Relaxed structures: TaMoSe4

One point defect at a time was put into TaMoSe4: Ta vacancy; Ta interstitial; O interstitial. The perfect cell has 24 atoms. Its lattice was held, and the atoms relaxed.

A neutral Ta vacancy in TaMoSe4 (P-6m2), 24-atom cell, relaxed in PBE+D3(BJ):
{"group": "P-6m2", "cell": {"a": 6.726, "c": 12.449}, "sites": [["Mo", "1a", 0, 0, 0], ["Mo", "3j", 0.5001, 0.0002, 0], ["Se", "2h", "1/3", "2/3", 0.3691], ["Se", "2i", "2/3", "1/3", 0.132], ["Se", "6n", 0.1668, 0.3336, 0.1317], ["Se", "6n", 0.3321, 0.1661, 0.3636], ["Ta", "3k", 0.5082, 0.0165, 0.5]]}

A neutral Ta interstitial in TaMoSe4 (P-6m2), 24-atom cell, relaxed in PBE+D3(BJ):
{"group": "P3m1", "cell": {"a": 6.726, "c": 12.449}, "sites": [["Mo", "1a", 0, 0, 0.9927], ["Mo", "3d", 0.5036, 0.0071, 0.9907], ["Se", "1b", "1/3", "2/3", 0.3692], ["Se", "1b", "1/3", "2/3", 0.6465], ["Se", "1c", "2/3", "1/3", 0.125], ["Se", "1c", "2/3", "1/3", 0.8566], ["Se", "3d", 0.1658, 0.3316, 0.8607], ["Se", "3d", 0.1713, 0.3426, 0.1235], ["Se", "3d", 0.3336, 0.1668, 0.6437], ["Se", "3d", 0.3414, 0.1707, 0.3718], ["Ta", "1a", 0, 0, 0.2498], ["Ta", "1a", 0, 0, 0.51], ["Ta", "3d", 0.0067, 0.5033, 0.5088]]}

A neutral O interstitial in TaMoSe4 (P-6m2), 24-atom cell, relaxed in PBE+D3(BJ):
25
Lattice="3.363 5.8249 0 -6.726 0 0 0 0 12.449" pbc="T T T"
Se -3.344 0.018 1.513
Se 0.019 0.054 1.56
Se -1.66 2.964 1.553
Se 1.697 2.964 1.553
Se -4.56 0.902 4.391
Se -2.128 0.902 4.391
Se -3.344 3.826 4.439
Se 0.019 3.765 4.546
O 0.019 0.302 5.786
Ta -1.705 4.838 6.2
Ta 1.743 4.838 6.2
Ta -3.344 2.113 6.38
Ta 0.019 2.118 6.426
Se -4.98 1.069 8
Se -1.708 1.069 8
Se -3.344 4.022 8.031
Se 0.019 4.076 8.012
Se -3.344 0.058 10.737
Se 0.019 0.057 10.725
Se -1.667 2.958 10.727
Se 1.705 2.958 10.727
Mo -3.344 1.989 12.367
Mo 0.019 1.994 12.358
Mo -1.672 4.9 12.351
Mo 1.71 4.9 12.351
